Cs2PbCl3I (I4mm)

This crystal was built from Cs2PbBr3I (I4mm) by replacing Br by Cl.

We optimised the atoms and lattice with plane-wave r2SCAN in our DFT code, keeping the symmetry. We then ran the hybrid HSE06 (VASP) on the result. For comparison we relaxed it with PBEsol (our DFT code) and the machine-learned potential PET-OMAD-S.

Computing times, on virtual CPUs of a shared AMD EPYC server
Method | k-points | One run
r2SCAN (our DFT code) | 5×5×5 | 61 s on 1 CPU
PBEsol (our DFT code) | 5×5×5 | 30 s on 1 CPU
r2SCAN+rVV10 (VASP) | 5×5×5 | not given
TASK (VASP) | 5×5×5 | not given
HSE06 (VASP) | 3×3×3 | not given
PET-OMAD-S | n/a | under 1 s on 1 CPU
One run is the wall time to compute the 7-atom cell from scratch, at fixed geometry with those k-points, plus any analysis of its bands, orbitals and charges, which differs between methods.

Spin-orbit coupling is left out of the properties listed below, though the crystal holds I and Pb. The formation energy's elemental references include the I2 molecule.

The crystal is tetragonal, I4mm (No. 107), with a = 5.679 Å, c = 18.413 Å. Its sites are Cl 2a (0, 0, 0.5283), 4b (0, 1/2, 0.3710); I 2a (0, 0, 0.1979); Cs 2a (0, 0, 0.9956), 2a (0, 0, 0.7245); Pb 2a (0, 0, 0.3765). Pb has 5 Cl at 2.79 to 2.84 and 1 I at 3.29 Å.

At 0 K, r2SCAN finds a vibration that is very soft or unstable.

Property | r2SCAN | HSE06 | PBEsol | PET-OMAD-S
Band gap (eV) | 2.96 | 3.32 | 2.38 | n/a
Formation energy (eV/atom) | −1.820 | n/a | −1.613 | −1.590
Volume per atom (Å³) | 42.42 | n/a | 40.75 | 40.79
Harmonic-mean electron mass (m_e) | 0.345 | n/a | 0.316 | n/a
Harmonic-mean hole mass (m_e) | 0.45 | n/a | 0.38 | n/a
Long-wavelength refractive index | 1.77 | n/a | 1.87 | n/a

In r2SCAN the gap is direct; the valence edge is mainly Cl p and Pb s; the conduction edge is mainly Pb p.